Crystal record: Sc2InSbO6 (R3)

This crystal was modelled from YBiO3 (R3c) by replacing 50% of the Bi by Sb in an ordered pattern, then replacing Y by Sc, then replacing Bi by In.

Structure relaxed by r2SCAN in the program VASP. Relaxed separately: the hybrid HSE06 (VASP) and PBEsol (VASP).

Computing times, on virtual CPUs of a shared Intel Xeon server
Method | k-points | One run
r2SCAN (VASP) | 6×6×6 | not given
PBEsol (VASP) | 6×6×6 | not given
LAK (VASP) | 6×6×6 | not given
TASK (GPAW) | 6×6×6 | 7.8 min on 6 CPUs
B3LYP (VASP) | 3×3×3 | not given
HSE06 (VASP) | 3×3×3 | not given
One run is the wall time to compute the 10-atom cell from scratch, at fixed geometry with those k-points, plus any analysis of its bands, orbitals and charges, which differs between methods. Semilocal runs correct the energies, forces and stresses of HSE06 (VASP) for a coarse k-mesh, and a single run's time leaves them out.

Spin-orbit coupling is left out of the properties listed below, though the crystal holds Sb. The HSE06 k-mesh is coarse, which can put its gap about 0.05 eV off.

Property | r2SCAN | HSE06 | PBEsol
Band gap (eV) | 2.32 | 3.11 | 1.99
Formation energy (eV/atom) | −2.642 | −2.496 | −2.492
Volume per atom (Å³) | 12.75 | 12.72 | 12.60
Mean static permittivity | n/a | n/a | 36.1
Bulk modulus (GPa) | 138 | n/a | 141
Harmonic-mean electron mass (m_e) | 1.809 | n/a | n/a

In r2SCAN the valence edge is mainly O p and Sb s; the conduction edge is mainly In s and O p.

At 0 K, PBEsol finds no imaginary vibration at the zone centre, though the machine-learned potential SevenNet-0 finds it unstable, with imaginary vibration in a supercell of 80 atoms (down to 51i cm⁻¹).

The crystal is trigonal (R3). Its primitive cell in POSCAR format:
Sc2InSbO6
1.0
2.7808 1.6055 4.7599
-2.7808 1.6055 4.7599
0 -3.211 4.7599
O Sc Sb In
6 2 1 1
Direct
0.1869 0.6054 0.88
0.6054 0.88 0.1869
0.88 0.1869 0.6054
0.3425 0.1417 0.7036
0.7036 0.3425 0.1417
0.1417 0.7036 0.3425
0 0 0
0.4958 0.4958 0.4958
0.7829 0.7829 0.7829
0.2834 0.2834 0.2834

Sc has 6 O at 2.03 to 2.25 Å; In has 6 O at 2.19 to 2.26 Å; Sb has 6 O at 2.23 to 2.35 Å.